Relaxed structures: Fe2CoCu

Films of Fe2CoCu with (110) faces were cut to different thicknesses. Each has the bulk's composition, and bare surfaces. Indices refer to the conventional cell of the ordered crystal (Pmmm). On the tetragonal axes of the simpler crystal in which Co and Cu aren't told apart, (110) is of the type {101}. The in-plane lattice was held at the bulk's, and all atoms relaxed.

Fe2CoCu (Pmmm), spin-polarized, relaxed in PBE (GPAW):
{"group": "Pmmm", "cell": {"a": 2.567, "b": 3.567, "c": 5.106}, "sites": [["Co", "1f", 0.5, 0.5, 0], ["Cu", "1h", 0.5, 0.5, 0.5], ["Fe", "2q", 0, 0, 0.2415]]}

The (110) surface of Fe2CoCu (Pmmm), 4.2 Å film, spin-polarized, relaxed in PBE (GPAW):
8
Lattice="5.1061 0 0 0 4.3949 0 0 0 15.0782" pbc="T T F"
Cu 2.553 0.882 6.214
Co 0 0.843 6.415
Fe 1.254 3.094 6.716
Fe 3.853 3.094 6.716
Fe 1.254 1.213 8.362
Fe 3.853 1.213 8.362
Co 0 3.463 8.663
Cu 2.553 3.425 8.864

The (110) surface of Fe2CoCu (Pmmm), 6.2 Å film, spin-polarized, relaxed in PBE (GPAW):
12
Lattice="5.1061 0 0 0 4.3949 0 0 0 17.1565" pbc="T T F"
Co 0 0.703 6.52
Cu 2.553 0.705 6.45
Fe 1.22 2.9 6.544
Fe 3.886 2.9 6.544
Fe 1.242 1.406 8.578
Fe 3.864 1.406 8.578
Co 0 3.604 8.578
Cu 2.553 3.604 8.578
Co 0 2.109 10.636
Fe 1.22 4.307 10.612
Fe 3.886 4.307 10.612
Cu 2.553 2.108 10.706

The (110) surface of Fe2CoCu (Pmmm), 8.3 Å film, spin-polarized, relaxed in PBE (GPAW):
16
Lattice="5.1061 0 0 0 4.3949 0 0 0 19.2347" pbc="T T F"
Cu 2.553 0.777 6.425
Co 0 0.768 6.5
Fe 1.22 2.989 6.568
Fe 3.886 2.989 6.568
Fe 1.239 1.347 8.535
Fe 3.868 1.347 8.535
Co 0 3.567 8.594
Cu 2.553 3.585 8.614
Co 0 2.146 10.641
Cu 2.553 2.127 10.621
Fe 1.239 4.366 10.7
Fe 3.868 4.366 10.7
Co 0 0.55 12.734
Fe 1.22 2.723 12.667
Fe 3.886 2.723 12.667
Cu 2.553 0.541 12.81
